Crystal record: Ta2InSe2S2 (Imm2)

The starting structure is a calculated one, made by putting other elements into a structure from the Materials Project or the Crystallography Open Database and relaxing it with the learned potential PET-OMat.

How was it computed?
r2SCAN: meta-GGA DFT (our DFT code), gave the structure
HSE06: hybrid DFT (our DFT code), at the r2SCAN geometry
PBEsol: plane-wave DFT (our DFT code), relaxed for itself

Computing times, on virtual CPUs of a shared AMD EPYC server
Method | k-points | One run
r2SCAN (our DFT code) | 10×10×10 | 1.9 min on 2 CPUs
r2SCAN (VASP) | 10×10×10 | not given
PBEsol (our DFT code) | 10×10×10 | 1.8 min on 2 CPUs
r2SCAN-L (VASP) | 10×10×10 | not given
r2SCAN+SOC (our DFT code) | 10×10×10 | 2.5 min on 4 CPUs
TM (VASP) | 10×10×10 | not given
HSE06 (our DFT code) | 10×10×10 | 82 s on 16 CPUs
One run is the wall time to compute the 7-atom cell from scratch, at fixed geometry with those k-points, plus any analysis of its bands, orbitals and charges, which differs between methods.

The formation energy's elemental references include the S8 molecule. HSE06 tends to make a metal's bands too wide and its moments too large, so a GGA is often nearer to measurement. The density of states is a broadened average over interpolated bands, and can be 20% or more from the value at the Fermi level itself.

Where are the atoms?
The crystal is orthorhombic (Imm2). Its primitive cell in JSON:
{"lattice_angstrom": [[3.4241, 0.0, 0.0], [0.0, 0.0, 5.8848], [1.7121, -8.0266, 2.9424]], "species": ["S", "S", "Se", "Se", "In", "Ta", "Ta"], "fractional": [[0.3418, 0.9777, 0.3164], [0.6582, 0.2941, 0.6836], [0.1427, 0.778, 0.7145], [0.8573, 0.4926, 0.2855], [0.0, 0.0028, 0.0], [0.2512, 0.2206, 0.4977], [0.7488, 0.7183, 0.5023]]}

What does the calculation predict?
Formation energy (eV/atom): r2SCAN gives −0.987, PBEsol gives −0.914
Volume per atom (Å³): r2SCAN gives 23.11, PBEsol gives 22.15
Bulk modulus (GPa): PBEsol gives 50
Density of states at E_F (states/eV per atom): r2SCAN gives 0.36, HSE06 gives 0.29, PBEsol gives 0.38

It has no band gap in r2SCAN, and the states at the Fermi level are mainly Ta d. It has none in HSE06 either.

What is known of its stability?
At 0 K, PBEsol finds no imaginary vibration at the zone centre.